Relaxed structures: Mg4Pt2GaSi

Films of Mg4Pt2GaSi with (11-20) faces were cut to different thicknesses. Each has the bulk's composition, and bare surfaces. Indices refer to the conventional cell of the ordered crystal (P-6m2). The in-plane lattice was held at the bulk's, and all atoms relaxed.

The (11-20) surface of Mg4Pt2GaSi (P-6m2), 4.3 Å film, relaxed in r2SCAN:
16
Lattice="8.5742 0 0 0 7.4706 0 0 0 15.1537" pbc="T T F"
Ga 0 1.658 6.32
Mg 2.727 3.62 6.352
Mg 5.848 3.62 6.352
Mg 1.557 6.315 6.404
Mg 7.017 6.315 6.404
Si 4.287 0.837 6.487
Pt 0 4.022 6.819
Pt 4.287 5.986 6.816
Pt 0 0.286 8.334
Pt 4.287 2.251 8.337
Mg 1.557 2.579 8.75
Mg 7.017 2.579 8.75
Si 4.287 4.573 8.667
Ga 0 5.393 8.834
Mg 2.727 7.356 8.802
Mg 5.848 7.356 8.802

The (11-20) surface of Mg4Pt2GaSi (P-6m2), 4.3 Å film, relaxed in PBEsol:
16
Lattice="8.5399 0 0 0 7.4603 0 0 0 15.1537" pbc="T T F"
Ga 0 1.651 6.305
Mg 2.713 3.601 6.335
Mg 5.827 3.601 6.335
Mg 1.553 6.321 6.4
Mg 6.987 6.321 6.4
Si 4.27 0.841 6.479
Pt 0 4.023 6.814
Pt 4.27 5.969 6.805
Pt 0 0.293 8.34
Pt 4.27 2.239 8.349
Si 4.27 4.572 8.674
Mg 1.553 2.591 8.754
Mg 6.987 2.591 8.754
Ga 0 5.381 8.848
Mg 2.713 7.331 8.818
Mg 5.827 7.331 8.818

The (11-20) surface of Mg4Pt2GaSi (P-6m2), 6.5 Å film, relaxed in r2SCAN:
24
Lattice="8.5742 0 0 0 7.4706 0 0 0 17.3074" pbc="T T F"
Mg 2.784 3.621 6.285
Mg 5.79 3.621 6.285
Mg 1.513 6.273 6.318
Mg 7.061 6.273 6.318
Ga 0 1.405 6.437
Si 4.287 1.063 6.578
Pt 0 3.874 6.637
Pt 4.287 6.11 6.735
Pt 0 0.186 8.654
Pt 4.287 2.375 8.654
Mg 1.46 2.61 8.654
Mg 7.115 2.61 8.654
Si 4.287 4.784 8.654
Ga 0 5.214 8.654
Mg 2.781 7.431 8.654
Mg 5.793 7.431 8.654
Pt 4.287 6.11 10.572
Si 4.287 1.063 10.729
Pt 0 3.874 10.67
Ga 0 1.405 10.871
Mg 2.784 3.621 11.022
Mg 5.79 3.621 11.022
Mg 1.513 6.273 10.989
Mg 7.061 6.273 10.989

The (11-20) surface of Mg4Pt2GaSi (P-6m2), 6.5 Å film, relaxed in PBEsol:
24
Lattice="8.5399 0 0 0 7.4603 0 0 0 17.3074" pbc="T T F"
Mg 2.769 3.612 6.278
Mg 5.771 3.612 6.278
Mg 1.513 6.271 6.308
Mg 7.027 6.271 6.308
Ga 0 1.411 6.431
Si 4.27 1.053 6.575
Pt 0 3.88 6.631
Pt 4.27 6.093 6.731
Pt 0 0.198 8.654
Pt 4.27 2.358 8.654
Mg 1.463 2.616 8.654
Mg 7.077 2.616 8.654
Si 4.27 4.764 8.654
Ga 0 5.216 8.654
Mg 2.762 7.407 8.654
Mg 5.778 7.407 8.654
Pt 4.27 6.093 10.576
Si 4.27 1.053 10.732
Pt 0 3.88 10.676
Ga 0 1.411 10.877
Mg 2.769 3.612 11.03
Mg 5.771 3.612 11.03
Mg 1.513 6.271 10.999
Mg 7.027 6.271 10.999

The (11-20) surface of Mg4Pt2GaSi (P-6m2), 8.6 Å film, relaxed in r2SCAN:
32
Lattice="8.5742 0 0 0 7.4706 0 0 0 19.461" pbc="T T F"
Ga 0 1.426 6.329
Mg 2.787 3.626 6.284
Mg 5.787 3.626 6.284
Mg 1.511 6.265 6.377
Mg 7.063 6.265 6.377
Si 4.287 1.103 6.586
Pt 0 3.854 6.628
Pt 4.287 6.161 6.734
Pt 0 0.095 8.564
Mg 1.439 2.539 8.593
Mg 7.135 2.539 8.593
Pt 4.287 2.411 8.728
Si 4.287 4.856 8.655
Ga 0 5.078 8.723
Mg 2.815 7.45 8.667
Mg 5.76 7.45 8.667
Ga 0 1.343 10.738
Pt 4.287 6.146 10.733
Si 4.287 1.12 10.806
Mg 2.815 3.715 10.794
Mg 5.76 3.715 10.794
Pt 0 3.83 10.897
Mg 1.439 6.275 10.868
Mg 7.135 6.275 10.868
Pt 4.287 2.425 12.727
Pt 0 0.119 12.833
Si 4.287 4.838 12.875
Mg 1.511 2.53 13.084
Mg 7.063 2.53 13.084
Ga 0 5.161 13.132
Mg 2.787 7.361 13.177
Mg 5.787 7.361 13.177

The (11-20) surface of Mg4Pt2GaSi (P-6m2), 8.6 Å film, relaxed in PBEsol:
32
Lattice="8.5399 0 0 0 7.4603 0 0 0 19.461" pbc="T T F"
Ga 0 1.427 6.331
Mg 2.773 3.619 6.277
Mg 5.767 3.619 6.277
Mg 1.51 6.26 6.379
Mg 7.029 6.26 6.379
Si 4.27 1.1 6.586
Pt 0 3.858 6.626
Pt 4.27 6.146 6.73
Pt 0 0.1 8.562
Mg 1.443 2.541 8.589
Mg 7.096 2.541 8.589
Pt 4.27 2.399 8.73
Si 4.27 4.841 8.655
Ga 0 5.076 8.727
Mg 2.797 7.435 8.668
Mg 5.743 7.435 8.668
Ga 0 1.346 10.734
Pt 4.27 6.13 10.731
Si 4.27 1.111 10.806
Mg 2.797 3.704 10.793
Mg 5.743 3.704 10.793
Pt 0 3.83 10.899
Mg 1.443 6.271 10.872
Mg 7.096 6.271 10.872
Pt 4.27 2.416 12.731
Pt 0 0.128 12.835
Si 4.27 4.831 12.875
Mg 1.51 2.53 13.082
Mg 7.029 2.53 13.082
Ga 0 5.157 13.13
Mg 2.773 7.349 13.184
Mg 5.767 7.349 13.184

The (11-20) surface of Mg4Pt2GaSi (P-6m2), 10.8 Å film, relaxed in r2SCAN:
40
Lattice="8.5742 0 0 0 7.4706 0 0 0 21.6147" pbc="T T F"
Mg 2.799 3.627 6.292
Mg 5.775 3.627 6.292
Ga 0 1.386 6.37
Mg 1.525 6.273 6.374
Mg 7.049 6.273 6.374
Si 4.287 1.124 6.576
Pt 0 3.825 6.596
Pt 4.287 6.185 6.749
Pt 0 0.076 8.601
Mg 1.437 2.532 8.609
Mg 7.137 2.532 8.609
Pt 4.287 2.441 8.722
Si 4.287 4.873 8.674
Ga 0 5.071 8.657
Mg 2.832 7.468 8.677
Mg 5.743 7.468 8.677
Si 4.287 1.201 10.807
Ga 0 1.262 10.807
Mg 2.834 3.705 10.807
Mg 5.74 3.705 10.807
Pt 0 3.776 10.807
Mg 1.418 6.242 10.807
Pt 4.287 6.168 10.807
Mg 7.157 6.242 10.807
Pt 4.287 2.441 12.893
Si 4.287 4.873 12.941
Mg 2.832 7.468 12.938
Mg 5.743 7.468 12.938
Pt 0 0.076 13.014
Mg 1.437 2.532 13.006
Mg 7.137 2.532 13.006
Ga 0 5.071 12.958
Pt 4.287 6.185 14.866
Si 4.287 1.124 15.039
Pt 0 3.825 15.018
Ga 0 1.386 15.245
Mg 1.525 6.273 15.241
Mg 7.049 6.273 15.241
Mg 2.799 3.627 15.323
Mg 5.775 3.627 15.323

The (11-20) surface of Mg4Pt2GaSi (P-6m2), 10.8 Å film, relaxed in PBEsol:
40
Lattice="8.5399 0 0 0 7.4603 0 0 0 21.6147" pbc="T T F"
Mg 2.785 3.62 6.285
Mg 5.755 3.62 6.285
Ga 0 1.386 6.37
Mg 1.523 6.267 6.373
Mg 7.017 6.267 6.373
Si 4.27 1.121 6.576
Pt 0 3.827 6.591
Pt 4.27 6.169 6.744
Pt 0 0.081 8.604
Mg 1.441 2.533 8.606
Mg 7.099 2.533 8.606
Pt 4.27 2.431 8.723
Si 4.27 4.862 8.676
Ga 0 5.068 8.658
Mg 2.812 7.453 8.676
Mg 5.727 7.453 8.676
Si 4.27 1.194 10.807
Ga 0 1.267 10.807
Mg 2.816 3.698 10.807
Mg 5.724 3.698 10.807
Pt 0 3.775 10.807
Mg 1.42 6.235 10.807
Pt 4.27 6.16 10.807
Mg 7.12 6.235 10.807
Pt 4.27 2.431 12.892
Si 4.27 4.862 12.939
Mg 2.812 7.453 12.939
Mg 5.727 7.453 12.939
Pt 0 0.081 13.011
Mg 1.441 2.533 13.009
Mg 7.099 2.533 13.009
Ga 0 5.068 12.957
Pt 4.27 6.169 14.871
Si 4.27 1.121 15.039
Pt 0 3.827 15.023
Ga 0 1.386 15.245
Mg 1.523 6.267 15.242
Mg 7.017 6.267 15.242
Mg 2.785 3.62 15.329
Mg 5.755 3.62 15.329
